Relaxed structures: Mo3ReS8

Biaxial strain was applied to Mo3ReS8 in the (0001) plane. Positive strain is tensile. The atoms and the rest of the lattice relaxed, so that the only stress is the imposed one.

Mo3ReS8 (P-6m2), -3% biaxial strain in the (0001) plane, relaxed in PBE+D3(BJ):
{"group": "P-6m2", "cell": {"a": 3.053, "c": 24.469}, "sites": [["Mo", "1a", 0, 0, 0], ["Mo", "2h", "1/3", "2/3", 0.2498], ["Re", "1b", 0, 0, 0.5], ["S", "2g", 0, 0, 0.1843], ["S", "2g", 0, 0, 0.3153], ["S", "2h", "1/3", "2/3", 0.0654], ["S", "2h", "1/3", "2/3", 0.4331]]}

Mo3ReS8 (P-6m2), -1.5% biaxial strain in the (0001) plane, relaxed in PBE+D3(BJ):
{"group": "P-6m2", "cell": {"a": 3.1, "c": 24.221}, "sites": [["Mo", "1a", 0, 0, 0], ["Mo", "2h", "1/3", "2/3", 0.2509], ["Re", "1b", 0, 0, 0.5], ["S", "2g", 0, 0, 0.1855], ["S", "2g", 0, 0, 0.3164], ["S", "2h", "1/3", "2/3", 0.0654], ["S", "2h", "1/3", "2/3", 0.434]]}
